Relaxed structures: HfMoSn2S8

Biaxial strain was applied to HfMoSn2S8 in the (010) plane. Positive strain is tensile. Indices refer to the conventional cell of the ordered crystal (C2/m). On the hexagonal axes of the simpler crystal in which Sn and Hf aren't told apart, (010) is of the type {11-20}. The atoms and the rest of the lattice relaxed, so that the only stress is the imposed one.

HfMoSn2S8 (C2/m), relaxed in r2SCAN+SOC (our DFT code):
{"group": "C2/m", "cell": {"a": 12.607, "b": 7.42, "c": 7.087, "beta": 123.27}, "sites": [["Hf", "2a", 0, 0, 0], ["Mo", "2c", 0, 0, 0.5], ["S", "4i", 0.2299, 0, 0.7308], ["S", "4i", 0.2422, 0, 0.2339], ["S", "8j", 0.0027, 0.236, 0.2639], ["Sn", "4f", 0.25, 0.25, 0.5]]}

HfMoSn2S8 (C2/m), relaxed in TM (VASP):
{"group": "C2/m", "cell": {"a": 12.446, "b": 7.302, "c": 6.964, "beta": 123.46}, "sites": [["Hf", "2a", 0, 0, 0], ["Mo", "2c", 0, 0, 0.5], ["S", "4i", 0.2334, 0, 0.7404], ["S", "4i", 0.245, 0, 0.231], ["S", "8j", 0.0001, 0.2427, 0.7399], ["Sn", "4f", 0.25, 0.25, 0.5]]}

HfMoSn2S8 (C2/m), relaxed in HSE06 (our DFT code):
{"group": "C2/m", "cell": {"a": 12.663, "b": 7.406, "c": 7.127, "beta": 123.85}, "sites": [["Hf", "2a", 0, 0, 0], ["Mo", "2c", 0, 0, 0.5], ["S", "4i", 0.2292, 0, 0.7241], ["S", "4i", 0.2449, 0, 0.2419], ["S", "8j", 0.0024, 0.2338, 0.2638], ["Sn", "4f", 0.25, 0.25, 0.5]]}

HfMoSn2S8 (C2/m), relaxed in optB88-vdW (SIESTA):
{"group": "C2/m", "cell": {"a": 12.638, "b": 7.508, "c": 7.034, "beta": 123.24}, "sites": [["Hf", "2a", 0, 0, 0], ["Mo", "2c", 0, 0, 0.5], ["S", "4i", 0.2297, 0, 0.7417], ["S", "4i", 0.242, 0, 0.2228], ["S", "8j", 0.0022, 0.2374, 0.7421], ["Sn", "4f", 0.25, 0.25, 0.5]]}

HfMoSn2S8 (C2/m), -0.75% biaxial strain in the (010) plane, relaxed in r2SCAN (our DFT code):
{"group": "C2/m", "cell": {"a": 12.517, "b": 7.458, "c": 7.034, "beta": 123.24}, "sites": [["Hf", "2a", 0, 0, 0], ["Mo", "2c", 0, 0, 0.5], ["S", "4i", 0.2311, 0, 0.7328], ["S", "4i", 0.2438, 0, 0.2348], ["S", "8j", 0.0017, 0.2359, 0.2627], ["Sn", "4f", 0.25, 0.25, 0.5]]}

HfMoSn2S8 (C2/m), -0.75% biaxial strain in the (010) plane, relaxed in PBEsol (our DFT code):
{"group": "C2/m", "cell": {"a": 12.394, "b": 7.413, "c": 6.888, "beta": 122.98}, "sites": [["Hf", "2a", 0, 0, 0], ["Mo", "2c", 0, 0, 0.5], ["S", "4i", 0.2303, 0, 0.7388], ["S", "4i", 0.2444, 0, 0.2285], ["S", "8j", 0.0001, 0.2387, 0.739], ["Sn", "4f", 0.25, 0.25, 0.5]]}

HfMoSn2S8 (C2/m), -0.75% biaxial strain in the (010) plane, relaxed in HSE06 (our DFT code):
{"group": "C2/m", "cell": {"a": 12.568, "b": 7.446, "c": 7.073, "beta": 123.84}, "sites": [["Hf", "2a", 0, 0, 0], ["Mo", "2c", 0, 0, 0.5], ["S", "4i", 0.2303, 0, 0.7261], ["S", "4i", 0.2461, 0, 0.2421], ["S", "8j", 0.0014, 0.2335, 0.2628], ["Sn", "4f", 0.25, 0.25, 0.5]]}

HfMoSn2S8 (C2/m), -0.75% biaxial strain in the (010) plane, relaxed in optB88-vdW (SIESTA):
{"group": "C2/m", "cell": {"a": 12.545, "b": 7.551, "c": 6.981, "beta": 123.22}, "sites": [["Hf", "2a", 0, 0, 0], ["Mo", "2c", 0, 0, 0.5], ["S", "4i", 0.2311, 0, 0.7434], ["S", "4i", 0.2437, 0, 0.2242], ["S", "8j", 0.0034, 0.2371, 0.7435], ["Sn", "4f", 0.25, 0.25, 0.5]]}

HfMoSn2S8 (C2/m), +0.75% biaxial strain in the (010) plane, relaxed in r2SCAN (our DFT code):
{"group": "C2/m", "cell": {"a": 12.706, "b": 7.386, "c": 7.141, "beta": 123.24}, "sites": [["Hf", "2a", 0, 0, 0], ["Mo", "2c", 0, 0, 0.5], ["S", "4i", 0.2284, 0, 0.7287], ["S", "4i", 0.2407, 0, 0.233], ["S", "8j", 0.0039, 0.2361, 0.2654], ["Sn", "4f", 0.25, 0.25, 0.5]]}

HfMoSn2S8 (C2/m), +0.75% biaxial strain in the (010) plane, relaxed in PBEsol (our DFT code):
{"group": "C2/m", "cell": {"a": 12.582, "b": 7.335, "c": 6.993, "beta": 122.98}, "sites": [["Hf", "2a", 0, 0, 0], ["Mo", "2c", 0, 0, 0.5], ["S", "4i", 0.2275, 0, 0.7347], ["S", "4i", 0.241, 0, 0.2264], ["S", "8j", 0.0024, 0.2391, 0.264], ["Sn", "4f", 0.25, 0.25, 0.5]]}

HfMoSn2S8 (C2/m), +0.75% biaxial strain in the (010) plane, relaxed in HSE06 (our DFT code):
{"group": "C2/m", "cell": {"a": 12.758, "b": 7.369, "c": 7.18, "beta": 123.84}, "sites": [["Hf", "2a", 0, 0, 0], ["Mo", "2c", 0, 0, 0.5], ["S", "4i", 0.2281, 0, 0.7219], ["S", "4i", 0.2435, 0, 0.2415], ["S", "8j", 0.0034, 0.234, 0.2649], ["Sn", "4f", 0.25, 0.25, 0.5]]}

HfMoSn2S8 (C2/m), +0.75% biaxial strain in the (010) plane, relaxed in optB88-vdW (SIESTA):
{"group": "C2/m", "cell": {"a": 12.735, "b": 7.46, "c": 7.086, "beta": 123.22}, "sites": [["Hf", "2a", 0, 0, 0], ["Mo", "2c", 0, 0, 0.5], ["S", "4i", 0.2282, 0, 0.7399], ["S", "4i", 0.2401, 0, 0.2212], ["S", "8j", 0.001, 0.2379, 0.7405], ["Sn", "4f", 0.25, 0.25, 0.5]]}

HfMoSn2S8 (C2/m), +1.5% biaxial strain in the (010) plane, relaxed in r2SCAN (our DFT code):
{"group": "C2/m", "cell": {"a": 12.801, "b": 7.354, "c": 7.194, "beta": 123.24}, "sites": [["Hf", "2a", 0, 0, 0], ["Mo", "2c", 0, 0, 0.5], ["S", "4i", 0.227, 0, 0.7266], ["S", "4i", 0.2391, 0, 0.2323], ["S", "8j", 0.0049, 0.2362, 0.2666], ["Sn", "4f", 0.25, 0.25, 0.5]]}

HfMoSn2S8 (C2/m), +1.5% biaxial strain in the (010) plane, relaxed in PBEsol (our DFT code):
{"group": "C2/m", "cell": {"a": 12.675, "b": 7.3, "c": 7.045, "beta": 122.98}, "sites": [["Hf", "2a", 0, 0, 0], ["Mo", "2c", 0, 0, 0.5], ["S", "4i", 0.2261, 0, 0.7326], ["S", "4i", 0.2394, 0, 0.2256], ["S", "8j", 0.0036, 0.2391, 0.2653], ["Sn", "4f", 0.25, 0.25, 0.5]]}

HfMoSn2S8 (C2/m), +1.5% biaxial strain in the (010) plane, relaxed in r2SCAN+SOC (our DFT code):
{"group": "C2/m", "cell": {"a": 12.797, "b": 7.353, "c": 7.193, "beta": 123.27}, "sites": [["Hf", "2a", 0, 0, 0], ["Mo", "2c", 0, 0, 0.5], ["S", "4i", 0.2272, 0, 0.7267], ["S", "4i", 0.2391, 0, 0.2323], ["S", "8j", 0.0048, 0.2361, 0.2664], ["Sn", "4f", 0.25, 0.25, 0.5]]}

HfMoSn2S8 (C2/m), +1.5% biaxial strain in the (010) plane, relaxed in TM (VASP):
{"group": "C2/m", "cell": {"a": 12.633, "b": 7.234, "c": 7.068, "beta": 123.47}, "sites": [["Hf", "2a", 0, 0, 0], ["Mo", "2c", 0, 0, 0.5], ["S", "4i", 0.2306, 0, 0.7362], ["S", "4i", 0.2418, 0, 0.2289], ["S", "8j", 0.0023, 0.2428, 0.263], ["Sn", "4f", 0.25, 0.25, 0.5]]}

HfMoSn2S8 (C2/m), +1.5% biaxial strain in the (010) plane, relaxed in HSE06 (our DFT code):
{"group": "C2/m", "cell": {"a": 12.853, "b": 7.336, "c": 7.233, "beta": 123.84}, "sites": [["Hf", "2a", 0, 0, 0], ["Mo", "2c", 0, 0, 0.5], ["S", "4i", 0.227, 0, 0.7198], ["S", "4i", 0.2422, 0, 0.2413], ["S", "8j", 0.0043, 0.234, 0.2659], ["Sn", "4f", 0.25, 0.25, 0.5]]}

HfMoSn2S8 (C2/m), +1.5% biaxial strain in the (010) plane, relaxed in optB88-vdW (SIESTA):
{"group": "C2/m", "cell": {"a": 12.83, "b": 7.42, "c": 7.139, "beta": 123.22}, "sites": [["Hf", "2a", 0, 0, 0], ["Mo", "2c", 0, 0, 0.5], ["S", "4i", 0.2268, 0, 0.7381], ["S", "4i", 0.2384, 0, 0.22], ["S", "8j", 0.0002, 0.2381, 0.2609], ["Sn", "4f", 0.25, 0.25, 0.5]]}

HfMoSn2S8 (C2/m), +1.5% biaxial strain in the (010) plane, other dimensions held, relaxed in r2SCAN (our DFT code):
{"group": "C2/m", "cell": {"a": 12.801, "b": 7.42, "c": 7.194, "beta": 123.24}, "sites": [["Hf", "2a", 0, 0, 0], ["Mo", "2c", 0, 0, 0.5], ["S", "4i", 0.227, 0, 0.7257], ["S", "4i", 0.2392, 0, 0.2334], ["S", "8j", 0.0048, 0.2342, 0.2665], ["Sn", "4f", 0.25, 0.25, 0.5]]}

HfMoSn2S8 (C2/m), +1.5% biaxial strain in the (010) plane, other dimensions held, relaxed in PBEsol (our DFT code):
{"group": "C2/m", "cell": {"a": 12.675, "b": 7.373, "c": 7.045, "beta": 122.98}, "sites": [["Hf", "2a", 0, 0, 0], ["Mo", "2c", 0, 0, 0.5], ["S", "4i", 0.2261, 0, 0.7315], ["S", "4i", 0.2395, 0, 0.2269], ["S", "8j", 0.0035, 0.2369, 0.2653], ["Sn", "4f", 0.25, 0.25, 0.5]]}

HfMoSn2S8 (C2/m), +1.5% biaxial strain in the (010) plane, other dimensions held, relaxed in HSE06 (our DFT code):
{"group": "C2/m", "cell": {"a": 12.853, "b": 7.406, "c": 7.233, "beta": 123.84}, "sites": [["Hf", "2a", 0, 0, 0], ["Mo", "2c", 0, 0, 0.5], ["S", "4i", 0.2266, 0, 0.7189], ["S", "4i", 0.2422, 0, 0.2423], ["S", "8j", 0.0044, 0.2322, 0.266], ["Sn", "4f", 0.25, 0.25, 0.5]]}

HfMoSn2S8 (C2/m), +1.5% biaxial strain in the (010) plane, other dimensions held, relaxed in optB88-vdW (SIESTA):
{"group": "C2/m", "cell": {"a": 12.83, "b": 7.506, "c": 7.139, "beta": 123.22}, "sites": [["Hf", "2a", 0, 0, 0], ["Mo", "2c", 0, 0, 0.5], ["S", "4i", 0.2268, 0, 0.7369], ["S", "4i", 0.2386, 0, 0.2214], ["S", "8j", 0.0001, 0.2356, 0.7394], ["Sn", "4f", 0.25, 0.25, 0.5]]}
